Relaxed structures: K2TeBrCl5

A uniaxial stress strained K2TeBrCl5 along [100]. Positive strain is tensile. Indices refer to the conventional cell of the ordered crystal (I4mm). On the cubic axes of the simpler crystal in which Cl and Br aren't told apart, [100] is of the type <110>. The atoms and the rest of the lattice relaxed, so that the only stress is the imposed one.

K2TeBrCl5 (I4mm), unstable to distortion according to a learned potential, relaxed in r2SCAN (our DFT code):
{"group": "I4mm", "cell": {"a": 7.234, "c": 10.404}, "sites": [["Br", "2a", 0, 0, 0.2574], ["Cl", "2a", 0, 0, 0.7524], ["Cl", "8c", 0.2487, 0.2487, 0.0002], ["K", "4b", 0, 0.5, 0.2454], ["Te", "2a", 0, 0, 0.9986]]}

K2TeBrCl5 (I4mm), unstable to distortion according to a learned potential, relaxed in PBEsol (GPAW):
{"group": "I4mm", "cell": {"a": 7.134, "c": 10.239}, "sites": [["Br", "2a", 0, 0, 0.7397], ["Cl", "2a", 0, 0, 0.2494], ["Cl", "8c", 0.2494, 0.2494, 0.4995], ["K", "4b", 0, 0.5, 0.2559], ["Te", "2a", 0, 0, 0.0012]]}

K2TeBrCl5 (I4mm), unstable to distortion according to a learned potential, relaxed in HSE06 (our DFT code):
{"group": "I4mm", "cell": {"a": 7.333, "c": 10.51}, "sites": [["Br", "2a", 0, 0, 0.7458], ["Cl", "2a", 0, 0, 0.2435], ["Cl", "8c", 0.2442, 0.2442, 0.0007], ["K", "4b", 0, 0.5, 0.253], ["Te", "2a", 0, 0, 0.0015]]}

K2TeBrCl5 (I4mm), -2.4% uniaxial strain along [100], relaxed in r2SCAN (our DFT code):
{"group": "Imm2", "cell": {"a": 7.06, "b": 7.254, "c": 10.517}, "sites": [["Br", "2a", 0, 0, 0.744], ["Cl", "2a", 0, 0, 0.2443], ["Cl", "8e", 0.2477, 0.2505, 0.498], ["K", "2b", 0, 0.5, 0.2548], ["K", "2b", 0, 0.5, 0.7645], ["Te", "2a", 0, 0, 0.0003]]}

K2TeBrCl5 (I4mm), -2.4% uniaxial strain along [100], relaxed in PBEsol (GPAW):
{"group": "Imm2", "cell": {"a": 6.96, "b": 7.155, "c": 10.351}, "sites": [["Br", "2a", 0, 0, 0.7415], ["Cl", "2a", 0, 0, 0.2464], ["Cl", "8e", 0.2458, 0.2486, 0.4982], ["K", "2b", 0, 0.5, 0.2544], ["K", "2b", 0, 0.5, 0.7647], ["Te", "2a", 0, 0, 0.0004]]}

K2TeBrCl5 (I4mm), -2.4% uniaxial strain along [100], relaxed in HSE06 (our DFT code):
{"group": "Imm2", "cell": {"a": 7.16, "b": 7.351, "c": 10.646}, "sites": [["Br", "2a", 0, 0, 0.7462], ["Cl", "2a", 0, 0, 0.2384], ["Cl", "8e", 0.2481, 0.245, 0.9965], ["K", "2b", 0, 0.5, 0.2603], ["K", "2b", 0, 0.5, 0.77], ["Te", "2a", 0, 0, 0.9989]]}

K2TeBrCl5 (I4mm), -1.2% uniaxial strain along [100], relaxed in r2SCAN (our DFT code):
{"group": "Imm2", "cell": {"a": 7.147, "b": 7.246, "c": 10.457}, "sites": [["Br", "2a", 0, 0, 0.7439], ["Cl", "2a", 0, 0, 0.2466], ["Cl", "8e", 0.2494, 0.2511, 0.4998], ["K", "2b", 0, 0.5, 0.2524], ["K", "2b", 0, 0.5, 0.7564], ["Te", "2a", 0, 0, 0.0015]]}

K2TeBrCl5 (I4mm), -1.2% uniaxial strain along [100], relaxed in PBEsol (GPAW):
{"group": "Imm2", "cell": {"a": 7.046, "b": 7.145, "c": 10.295}, "sites": [["Br", "2a", 0, 0, 0.7407], ["Cl", "2a", 0, 0, 0.248], ["Cl", "8e", 0.2474, 0.2491, 0.4989], ["K", "2b", 0, 0.5, 0.2554], ["K", "2b", 0, 0.5, 0.7594], ["Te", "2a", 0, 0, 0.0009]]}

K2TeBrCl5 (I4mm), -1.2% uniaxial strain along [100], relaxed in HSE06 (our DFT code):
{"group": "Imm2", "cell": {"a": 7.248, "b": 7.349, "c": 10.573}, "sites": [["Br", "2a", 0, 0, 0.7458], ["Cl", "2a", 0, 0, 0.2408], ["Cl", "8e", 0.2459, 0.2444, 0.9985], ["K", "2b", 0, 0.5, 0.256], ["K", "2b", 0, 0.5, 0.7636], ["Te", "2a", 0, 0, 0]]}

K2TeBrCl5 (I4mm), +1.2% uniaxial strain along [100], relaxed in r2SCAN (our DFT code):
{"group": "Imm2", "cell": {"a": 7.225, "b": 7.32, "c": 10.349}, "sites": [["Br", "2a", 0, 0, 0.7411], ["Cl", "2a", 0, 0, 0.2484], ["Cl", "8e", 0.2485, 0.2466, 0.9993], ["K", "2b", 0, 0.5, 0.2551], ["K", "2b", 0, 0.5, 0.7571], ["Te", "2a", 0, 0, 0.001]]}

K2TeBrCl5 (I4mm), +1.2% uniaxial strain along [100], relaxed in PBEsol (GPAW):
{"group": "Imm2", "cell": {"a": 7.123, "b": 7.217, "c": 10.183}, "sites": [["Br", "2a", 0, 0, 0.7382], ["Cl", "2a", 0, 0, 0.2504], ["Cl", "8e", 0.2495, 0.2515, 0.4992], ["K", "2b", 0, 0.5, 0.2559], ["K", "2b", 0, 0.5, 0.758], ["Te", "2a", 0, 0, 0.0009]]}

K2TeBrCl5 (I4mm), +1.2% uniaxial strain along [100], relaxed in HSE06 (our DFT code) (doubtful: this method may have relaxed the cell to another structure than the given one):
{"group": "Imm2", "cell": {"a": 7.321, "b": 7.424, "c": 10.697}, "sites": [["Br", "2a", 0, 0, 0.2573], ["Cl", "2a", 0, 0, 0.7674], ["Cl", "8e", 0.2443, 0.2423, 0.0099], ["K", "2b", 0, 0.5, 0.2136], ["K", "2b", 0, 0.5, 0.7162], ["Te", "2a", 0, 0, 0.0059]]}

K2TeBrCl5 (I4mm), +2.4% uniaxial strain along [100], relaxed in r2SCAN (our DFT code):
{"group": "Imm2", "cell": {"a": 7.218, "b": 7.407, "c": 10.292}, "sites": [["Br", "2a", 0, 0, 0.26], ["Cl", "2a", 0, 0, 0.7501], ["Cl", "8e", 0.2485, 0.2443, 0.0001], ["K", "2b", 0, 0.5, 0.2441], ["K", "2b", 0, 0.5, 0.7466], ["Te", "2a", 0, 0, 0.9986]]}

K2TeBrCl5 (I4mm), +2.4% uniaxial strain along [100], relaxed in PBEsol (GPAW):
{"group": "Imm2", "cell": {"a": 7.116, "b": 7.303, "c": 10.129}, "sites": [["Br", "2a", 0, 0, 0.263], ["Cl", "2a", 0, 0, 0.7483], ["Cl", "8e", 0.2496, 0.2538, 0.5005], ["K", "2b", 0, 0.5, 0.2426], ["K", "2b", 0, 0.5, 0.7451], ["Te", "2a", 0, 0, 0.9989]]}

K2TeBrCl5 (I4mm), +2.4% uniaxial strain along [100], relaxed in HSE06 (our DFT code):
{"group": "Imm2", "cell": {"a": 7.31, "b": 7.512, "c": 10.418}, "sites": [["Br", "2a", 0, 0, 0.2566], ["Cl", "2a", 0, 0, 0.7549], ["Cl", "8e", 0.2446, 0.2393, 0.9995], ["K", "2b", 0, 0.5, 0.2466], ["K", "2b", 0, 0.5, 0.7449], ["Te", "2a", 0, 0, 0.9987]]}

K2TeBrCl5 (I4mm), +2.4% uniaxial strain along [100], other dimensions held, relaxed in r2SCAN (our DFT code):
{"group": "Imm2", "cell": {"a": 7.233, "b": 7.407, "c": 10.411}, "sites": [["Br", "2a", 0, 0, 0.7414], ["Cl", "2a", 0, 0, 0.2463], ["Cl", "8e", 0.2482, 0.2443, 0.9986], ["K", "2b", 0, 0.5, 0.2579], ["K", "2b", 0, 0.5, 0.7596], ["Te", "2a", 0, 0, 0.0003]]}

K2TeBrCl5 (I4mm), +2.4% uniaxial strain along [100], other dimensions held, relaxed in PBEsol (GPAW):
{"group": "Imm2", "cell": {"a": 7.132, "b": 7.303, "c": 10.249}, "sites": [["Br", "2a", 0, 0, 0.739], ["Cl", "2a", 0, 0, 0.2485], ["Cl", "8e", 0.2498, 0.2539, 0.499], ["K", "2b", 0, 0.5, 0.2569], ["K", "2b", 0, 0.5, 0.7588], ["Te", "2a", 0, 0, 0.0006]]}

K2TeBrCl5 (I4mm), +2.4% uniaxial strain along [100], other dimensions held, relaxed in HSE06 (our DFT code) (doubtful: this method may have relaxed the cell to another structure than the given one):
{"group": "Imm2", "cell": {"a": 7.336, "b": 7.512, "c": 10.523}, "sites": [["Br", "2a", 0, 0, 0.7399], ["Cl", "2a", 0, 0, 0.2371], ["Cl", "8e", 0.2438, 0.2397, 0.9916], ["K", "2b", 0, 0.5, 0.2795], ["K", "2b", 0, 0.5, 0.7822], ["Te", "2a", 0, 0, 0.995]]}
